Relaxed structures: Gd3FeAlS7

One point defect at a time was put into Gd3FeAlS7: S vacancy (site 3 of 3); Fe interstitial; F interstitial. The perfect cell has 24 atoms. Its lattice was held, and the atoms relaxed.

Gd3FeAlS7 (P63), spin-polarized, relaxed in PBEsol:
{"group": "P6_3", "cell": {"a": 9.379, "c": 6.146}, "sites": [["Al", "2b", "1/3", "2/3", 0.5839], ["Fe", "2a", 0, 0, 0.1588], ["Gd", "6c", 0.1677, 0.7924, 0.01], ["S", "2b", "1/3", "2/3", 0.2231], ["S", "6c", 0.0818, 0.5267, 0.7296], ["S", "6c", 0.0975, 0.8828, 0.4068]]}

Gd3FeAlS7 (P63), spin-polarized, relaxed in r2SCAN:
{"group": "P6_3", "cell": {"a": 9.76, "c": 6.092}, "sites": [["Al", "2b", "1/3", "2/3", 0.0767], ["Fe", "2a", 0, 0, 0.1767], ["Gd", "6c", 0.1499, 0.7722, 0.5002], ["S", "2b", "1/3", "2/3", 0.7121], ["S", "6c", 0.0938, 0.5197, 0.229], ["S", "6c", 0.0989, 0.8628, 0.9174]]}

A neutral S vacancy (site 3 of 3) in Gd3FeAlS7 (P63), 24-atom cell, spin-polarized, relaxed in PBEsol:
23
Lattice="0 0 6.1456 9.3789 0 0 -4.6894 8.1224 0" pbc="T T T"
Gd -0.231 3.096 0.032
S 7.817 0.81 0.549
S 4.817 6.131 0.501
S 1.44 1.009 0.553
S 4.682 2.72 1.7
S 1.674 4.264 1.716
S -1.839 4.537 1.709
S 0.155 7.469 1.655
Fe 4.686 8.027 1.965
Al -0.001 5.454 2.593
Gd 6.597 1.309 2.972
Gd 2.526 1.747 2.977
Gd 4.921 5.11 3.038
S -3.184 7.465 3.639
S 3.279 7.251 3.654
S 4.508 0.674 4.71
S 6.598 3.509 4.707
S 2.982 3.838 4.733
S 0.004 5.421 4.807
Fe 4.697 8.093 5.253
Al 4.704 2.704 5.623
Gd 2.209 6.41 6.094
Gd -1.984 6.8 6.087

A neutral S vacancy (site 3 of 3) in Gd3FeAlS7 (P63), 24-atom cell, spin-polarized, relaxed in r2SCAN:
23
Lattice="0 0 6.0916 9.76 0 0 -4.88 8.4524 0" pbc="T T T"
Gd -0.42 3.215 0.086
S 7.96 0.871 0.511
S 1.583 1.217 0.479
S 5.079 6.412 0.486
S 0.244 7.665 1.629
S 4.878 2.842 1.734
S 1.576 4.37 1.707
S -1.896 4.864 1.682
Fe 4.884 8.409 1.888
Al -0.013 5.666 2.601
Gd 6.733 1.179 2.995
Gd 2.606 1.922 3.016
Gd 5.276 5.337 3.04
S -3.114 7.733 3.542
S 3.276 7.372 3.565
S 6.844 3.529 4.63
S 4.6 0.786 4.697
S 3.297 4.06 4.681
S -0.004 5.62 4.818
Fe 4.859 8.409 5.117
Al 4.93 2.816 5.6
Gd 2.349 6.551 6.071
Gd -1.991 7.223 6.065

A neutral Fe interstitial in Gd3FeAlS7 (P63), 24-atom cell, spin-polarized, relaxed in PBEsol:
25
Lattice="0 0 6.1456 9.3789 0 0 -4.6894 8.1224 0" pbc="T T T"
Gd -0.26 3.038 0.048
S 7.818 0.795 0.609
S 1.467 0.951 0.556
S 4.7 6.361 0.552
S 1.659 4.376 1.595
S 4.707 2.716 1.699
S -1.934 4.534 1.695
S 0.004 7.545 1.666
Fe 0.023 0.017 2.111
Al -0.113 5.514 2.506
Gd 2.726 1.423 2.978
Gd 6.741 1.445 3.023
Gd 4.831 5.09 2.979
S 0.02 1.787 3.639
S 3.203 7.214 3.631
Fe 1.125 3.665 3.707
S -3.178 7.279 3.674
S 6.534 3.64 4.75
S 3.08 3.818 4.738
S 4.715 0.573 4.772
S -0.04 5.372 4.76
Fe -0.017 0.037 5.178
Al 4.769 2.619 5.641
Gd 2.052 6.544 6.048
Gd -2.054 6.697 6.071

A neutral Fe interstitial in Gd3FeAlS7 (P63), 24-atom cell, spin-polarized, relaxed in r2SCAN:
25
Lattice="0 0 6.0916 9.76 0 0 -4.88 8.4524 0" pbc="T T T"
Gd -0.428 3.154 0.033
S 7.878 0.906 0.515
S 1.721 1.176 0.49
S 4.956 6.393 0.489
S 1.528 4.568 1.557
S -1.966 4.828 1.662
S 0.08 7.81 1.667
Fe 0.016 0.014 1.776
S 4.887 2.818 1.762
Al -0.171 5.803 2.528
Gd 2.79 1.504 3.03
Gd 5.168 5.292 3.014
Gd 6.905 1.348 3.076
S 3.243 7.365 3.548
S -0.036 1.972 3.578
S -3.077 7.49 3.592
Fe 1.228 3.894 3.717
S 6.75 3.648 4.7
S 3.288 3.975 4.684
S 4.796 0.68 4.761
S -0.01 5.632 4.773
Fe -4.796 8.415 5.191
Al 4.932 2.733 5.64
Gd 2.234 6.759 6.065
Gd -2.079 7.108 6.089

A neutral F interstitial in Gd3FeAlS7 (P63), 24-atom cell, spin-polarized, relaxed in PBEsol:
25
Lattice="0 0 6.1456 9.3789 0 0 -4.6894 8.1224 0" pbc="T T T"
Gd -1.917 6.937 0.18
S 7.804 0.817 0.509
S 4.846 6.23 0.514
S 1.381 1.07 0.553
S 1.803 4.275 1.423
S 4.66 2.67 1.734
S -1.727 4.523 1.695
S 0.258 7.321 1.794
Fe 4.649 8.023 1.946
Al 0.184 5.181 2.73
Gd 6.475 1.171 3.009
Gd 5.108 5.049 2.994
Gd 2.346 2.011 3.089
S -0.286 1.401 3.593
S 3.261 7.002 3.578
S -3.063 7.402 3.612
F 0.672 3.658 3.755
S 6.636 3.493 4.695
S 3.221 4.041 4.731
S 4.375 0.788 4.751
S -0.108 5.795 4.892
Fe 4.67 7.998 5.169
Al 4.766 2.764 5.671
Gd -0.235 3.22 5.905
Gd 2.178 6.453 6.103
